Relaxed structures: ZrS

In ZrS, every Zr atom was replaced by Sn or Hf. Each began in the structure of ZrS, and the atoms and the lattice relaxed within its symmetry.

SnS (P-6m2), unstable to distortion according to a learned potential, relaxed in PBEsol (VASP):
{"group": "P-6m2", "cell": {"a": 3.784, "c": 3.754}, "sites": [["S", "1b", 0, 0, 0.5], ["Sn", "1e", "2/3", "1/3", 0]]}

SnS (P-6m2), unstable to distortion according to a learned potential, relaxed in PBE (Quantum ESPRESSO):
{"group": "P-6m2", "cell": {"a": 3.901, "c": 3.772}, "sites": [["S", "1b", 0, 0, 0.5], ["Sn", "1e", "2/3", "1/3", 0]]}

SnS (P-6m2), unstable to distortion according to a learned potential, relaxed in r2SCAN (VASP):
{"group": "P-6m2", "cell": {"a": 3.857, "c": 3.769}, "sites": [["S", "1b", 0, 0, 0.5], ["Sn", "1e", "2/3", "1/3", 0]]}

SnS (P-6m2), unstable to distortion according to a learned potential, relaxed in LDA (SIESTA):
{"group": "P-6m2", "cell": {"a": 3.778, "c": 3.75}, "sites": [["S", "1b", 0, 0, 0.5], ["Sn", "1e", "2/3", "1/3", 0]]}
